Relaxed structures: Na2SeO4

In Na2SeO4, a fraction x of the Se atoms was replaced by S. Every composition used one cell of 14 atoms with 2 of these sites, and the atoms and the lattice relaxed.

Na2SeO4 (Fddd), relaxed in r2SCAN (our DFT code):
{"group": "Fddd", "origin": 2, "cell": {"a": 6.09, "b": 10.088, "c": 12.55}, "sites": [["Na", "16f", 0.125, 0.3096, 0.125], ["O", "32h", 0.03, 0.2762, 0.9477], ["Se", "8b", 0.125, 0.125, 0.625]]}

Na2SeO4 (Fddd), relaxed in LDA (CP2K):
{"group": "Fddd", "origin": 2, "cell": {"a": 6.005, "b": 9.926, "c": 12.421}, "sites": [["Na", "16f", 0.125, 0.3096, 0.125], ["O", "32h", 0.0329, 0.2729, 0.9488], ["Se", "8b", 0.125, 0.125, 0.625]]}

Na4SeSO8 (F222), relaxed in r2SCAN (our DFT code):
{"group": "F222", "cell": {"a": 5.987, "b": 9.914, "c": 12.413}, "sites": [["Na", "8f", 0, 0.1852, 0], ["Na", "8i", 0.25, 0.0652, 0.25], ["O", "16k", 0.1075, 0.1612, 0.8178], ["O", "16k", 0.159, 0.0998, 0.427], ["S", "4d", 0.25, 0.25, 0.75], ["Se", "4b", 0, 0, 0.5]]}

Na4SeSO8 (F222), relaxed in PBEsol (our DFT code):
{"group": "F222", "cell": {"a": 6.01, "b": 9.986, "c": 12.468}, "sites": [["Na", "8f", 0, 0.1856, 0], ["Na", "8i", 0.25, 0.0646, 0.25], ["O", "16k", 0.1073, 0.1614, 0.8179], ["O", "16k", 0.1593, 0.0998, 0.4268], ["S", "4d", 0.25, 0.25, 0.75], ["Se", "4b", 0, 0, 0.5]]}
